Relaxed structures: Cu4Zn3

One point defect at a time was put into Cu4Zn3: Cu vacancy (next to 8 Cu and 6 Zn); Cu-on-Zn antisite (next to 10 Cu and 4 Zn). The perfect cell has 35 atoms. Its lattice was held, and the atoms relaxed.

A neutral Cu vacancy (next to 8 Cu and 6 Zn) in Cu4Zn3 (I4/mmm), 35-atom cell, relaxed in r2SCAN:
{"group": "I4", "cell": {"a": 6.624, "c": 19.736}, "sites": [["Cu", "2a", 0, 0, 0.5427], ["Cu", "2a", 0, 0, 0.8292], ["Cu", "2a", 0, 0, 0.9681], ["Cu", "8c", 0.082, 0.3054, 0.7602], ["Cu", "8c", 0.0995, 0.273, 0.3261], ["Cu", "8c", 0.1019, 0.303, 0.0385], ["Cu", "8c", 0.1029, 0.301, 0.4707], ["Zn", "2a", 0, 0, 0.1047], ["Zn", "2a", 0, 0, 0.4054], ["Zn", "2a", 0, 0, 0.6898], ["Zn", "8c", 0.0961, 0.3068, 0.897], ["Zn", "8c", 0.0985, 0.2715, 0.1957], ["Zn", "8c", 0.0995, 0.3072, 0.6118]]}

A neutral Cu vacancy (next to 8 Cu and 6 Zn) in Cu4Zn3 (I4/mmm), 35-atom cell, relaxed in PBEsol:
{"group": "I4", "cell": {"a": 6.617, "c": 19.559}, "sites": [["Cu", "2a", 0, 0, 0.5431], ["Cu", "2a", 0, 0, 0.829], ["Cu", "2a", 0, 0, 0.9679], ["Cu", "8c", 0.0808, 0.3066, 0.7601], ["Cu", "8c", 0.0996, 0.2707, 0.326], ["Cu", "8c", 0.1021, 0.3033, 0.0385], ["Cu", "8c", 0.1033, 0.301, 0.4707], ["Zn", "2a", 0, 0, 0.1042], ["Zn", "2a", 0, 0, 0.4061], ["Zn", "2a", 0, 0, 0.6899], ["Zn", "8c", 0.0953, 0.3074, 0.8968], ["Zn", "8c", 0.0986, 0.2695, 0.1957], ["Zn", "8c", 0.099, 0.3077, 0.6121]]}

A neutral Cu-on-Zn antisite (next to 10 Cu and 4 Zn) in Cu4Zn3 (I4/mmm), 35-atom cell, relaxed in r2SCAN:
{"group": "I4/m", "cell": {"a": 6.624, "c": 19.736}, "sites": [["Cu", "2a", 0, 0, 0], ["Cu", "4e", 0, 0, 0.1389], ["Cu", "4e", 0, 0, 0.43], ["Cu", "16i", 0.0987, 0.3013, 0.3612], ["Cu", "16i", 0.1004, 0.2968, 0.0701], ["Zn", "4e", 0, 0, 0.2916], ["Zn", "8h", 0.1008, 0.3023, 0.5], ["Zn", "16i", 0.1005, 0.2993, 0.2089]]}

A neutral Cu-on-Zn antisite (next to 10 Cu and 4 Zn) in Cu4Zn3 (I4/mmm), 35-atom cell, relaxed in PBEsol:
{"group": "I4/m", "cell": {"a": 6.617, "c": 19.559}, "sites": [["Cu", "2a", 0, 0, 0], ["Cu", "4e", 0, 0, 0.1389], ["Cu", "4e", 0, 0, 0.43], ["Cu", "16i", 0.0985, 0.3015, 0.3612], ["Cu", "16i", 0.1005, 0.2966, 0.0701], ["Zn", "4e", 0, 0, 0.2916], ["Zn", "8h", 0.1007, 0.3024, 0.5], ["Zn", "16i", 0.1005, 0.2992, 0.209]]}
